Relaxed structures: Ir4Ni5

Films of Ir4Ni5 were cut with (100) or (110) faces. Each has the bulk's composition, and bare surfaces. Indices refer to the conventional cell of the ordered crystal (I4/mmm). On the cubic axes of the simpler crystal in which Ni and Ir aren't told apart, (100) is of the type {110} and (110) is of the type {100}. The in-plane lattice was held at the bulk's, and all atoms relaxed.

The (100) surface of Ir4Ni5 (I4/mmm), 7.8 Å film, spin-polarized, relaxed in r2SCAN:
18
Lattice="3.6208 0 0 0 7.8055 0 0 0 19.488" pbc="T T F"
Ir 0 2.586 6.579
Ir 0 5.22 6.579
Ni 0 0 6.652
Ni 1.81 1.26 7.738
Ni 1.81 3.903 7.715
Ni 1.81 6.546 7.738
Ni 0 0 9.059
Ir 0 2.606 9.086
Ir 0 5.199 9.086
Ir 1.81 1.297 10.402
Ni 1.81 3.903 10.429
Ir 1.81 6.509 10.402
Ni 0 2.643 11.749
Ni 0 5.162 11.749
Ni 0 0 11.773
Ni 1.81 3.903 12.836
Ir 1.81 1.317 12.909
Ir 1.81 6.488 12.909

The (100) surface of Ir4Ni5 (I4/mmm), 7.8 Å film, spin-polarized, relaxed in PBEsol:
18
Lattice="3.6174 0 0 0 7.7702 0 0 0 19.488" pbc="T T F"
Ir 0 2.584 6.594
Ir 0 5.186 6.594
Ni 0 0 6.706
Ni 1.809 3.885 7.742
Ni 1.809 1.263 7.786
Ni 1.809 6.507 7.786
Ni 0 0 9.134
Ir 0 2.585 9.072
Ir 0 5.185 9.072
Ir 1.809 1.3 10.416
Ni 1.809 3.885 10.354
Ir 1.809 6.47 10.416
Ni 0 0 11.746
Ni 0 2.622 11.702
Ni 0 5.148 11.702
Ni 1.809 3.885 12.782
Ir 1.809 1.301 12.894
Ir 1.809 6.47 12.894

The (110) surface of Ir4Ni5 (I4/mmm), 11.0 Å film, relaxed in r2SCAN:
18
Lattice="3.6208 0 0 -1.8104 5.5193 0 0 0 22.1486" pbc="T T F"
Ir 0 0 6.546
Ni 1.81 1.807 6.56
Ni 0 3.712 6.56
Ni 1.81 0 8.311
Ir 0 1.837 8.298
Ir 1.81 3.682 8.298
Ir 0 0 10.147
Ni 1.81 1.842 10.159
Ni 0 3.677 10.159
Ir 1.81 0 12.002
Ni 0 1.842 11.99
Ni 1.81 3.677 11.99
Ni 0 0 13.838
Ir 1.81 1.837 13.851
Ir 0 3.682 13.851
Ir 1.81 0 15.602
Ni 0 1.807 15.588
Ni 1.81 3.712 15.588

The (110) surface of Ir4Ni5 (I4/mmm), 11.0 Å film, relaxed in PBEsol:
18
Lattice="3.6174 0 0 -1.8087 5.4943 0 0 0 22.1486" pbc="T T F"
Ir 0 0 6.563
Ni 1.809 1.8 6.577
Ni 0 3.695 6.577
Ni 1.809 0 8.324
Ir 0 1.829 8.311
Ir 1.809 3.665 8.311
Ir 0 0 10.154
Ni 1.809 1.833 10.16
Ni 0 3.662 10.16
Ir 1.809 0 11.995
Ni 0 1.833 11.988
Ni 1.809 3.662 11.988
Ni 0 0 13.825
Ir 1.809 1.829 13.837
Ir 0 3.665 13.837
Ir 1.809 0 15.585
Ni 0 1.8 15.571
Ni 1.809 3.695 15.571
